Relaxed structures: Ba5As3

Biaxial strain was applied to Ba5As3 in the (0001) plane. Positive strain is tensile. The atoms and the rest of the lattice relaxed, so that the only stress is the imposed one.

Ba5As3 (P63/mcm), unstable to distortion according to a learned potential, relaxed in r2SCAN (VASP):
{"group": "P6_3/mcm", "cell": {"a": 9.507, "c": 7.752}, "sites": [["As", "6g", 0, 0.3911, 0.75], ["Ba", "4d", "1/3", "2/3", 0], ["Ba", "6g", 0, 0.2614, 0.25]]}

Ba5As3 (P63/mcm), unstable to distortion according to a learned potential, relaxed in PBEsol (GPAW):
{"group": "P6_3/mcm", "cell": {"a": 9.432, "c": 7.565}, "sites": [["As", "6g", 0, 0.3905, 0.75], ["Ba", "4d", "1/3", "2/3", 0], ["Ba", "6g", 0, 0.2625, 0.25]]}

Ba5As3 (P63/mcm), +1.5% biaxial strain in the (0001) plane, relaxed in r2SCAN (VASP):
{"group": "P6_3/mcm", "cell": {"a": 9.652, "c": 7.621}, "sites": [["As", "6g", 0, 0.3886, 0.75], ["Ba", "4d", "1/3", "2/3", 0], ["Ba", "6g", 0, 0.2633, 0.25]]}

Ba5As3 (P63/mcm), +1.5% biaxial strain in the (0001) plane, relaxed in PBEsol (GPAW):
{"group": "P6_3/mcm", "cell": {"a": 9.574, "c": 7.438}, "sites": [["As", "6g", 0, 0.3878, 0.75], ["Ba", "4d", "1/3", "2/3", 0], ["Ba", "6g", 0, 0.265, 0.25]]}

Ba5As3 (P63/mcm), +3% biaxial strain in the (0001) plane, relaxed in r2SCAN (VASP):
{"group": "P6_3/mcm", "cell": {"a": 9.794, "c": 7.504}, "sites": [["As", "6g", 0, 0.3864, 0.75], ["Ba", "4d", "1/3", "2/3", 0], ["Ba", "6g", 0, 0.2651, 0.25]]}

Ba5As3 (P63/mcm), +3% biaxial strain in the (0001) plane, relaxed in PBEsol (GPAW):
{"group": "P6_3/mcm", "cell": {"a": 9.715, "c": 7.315}, "sites": [["As", "6g", 0, 0.3847, 0.75], ["Ba", "4d", "1/3", "2/3", 0], ["Ba", "6g", 0, 0.2682, 0.25]]}

Ba5As3 (P63/mcm), +4.5% biaxial strain in the (0001) plane, relaxed in r2SCAN (VASP):
{"group": "P6_3/mcm", "cell": {"a": 9.937, "c": 7.385}, "sites": [["As", "6g", 0, 0.3836, 0.75], ["Ba", "4d", "1/3", "2/3", 0], ["Ba", "6g", 0, 0.2677, 0.25]]}

Ba5As3 (P63/mcm), +4.5% biaxial strain in the (0001) plane, relaxed in PBEsol (GPAW):
{"group": "P6_3/mcm", "cell": {"a": 9.857, "c": 7.195}, "sites": [["As", "6g", 0, 0.381, 0.75], ["Ba", "4d", "1/3", "2/3", 0], ["Ba", "6g", 0, 0.2725, 0.25]]}

Ba5As3 (P63/mcm), +4.5% biaxial strain in the (0001) plane, other dimensions held, relaxed in r2SCAN (VASP):
{"group": "P6_3/mcm", "cell": {"a": 9.937, "c": 7.75}, "sites": [["As", "6g", 0, 0.3876, 0.75], ["Ba", "4d", "1/3", "2/3", 0], ["Ba", "6g", 0, 0.2653, 0.25]]}

Ba5As3 (P63/mcm), +4.5% biaxial strain in the (0001) plane, other dimensions held, relaxed in PBEsol (GPAW):
{"group": "P6_3/mcm", "cell": {"a": 9.857, "c": 7.565}, "sites": [["As", "6g", 0, 0.3862, 0.75], ["Ba", "4d", "1/3", "2/3", 0], ["Ba", "6g", 0, 0.268, 0.25]]}
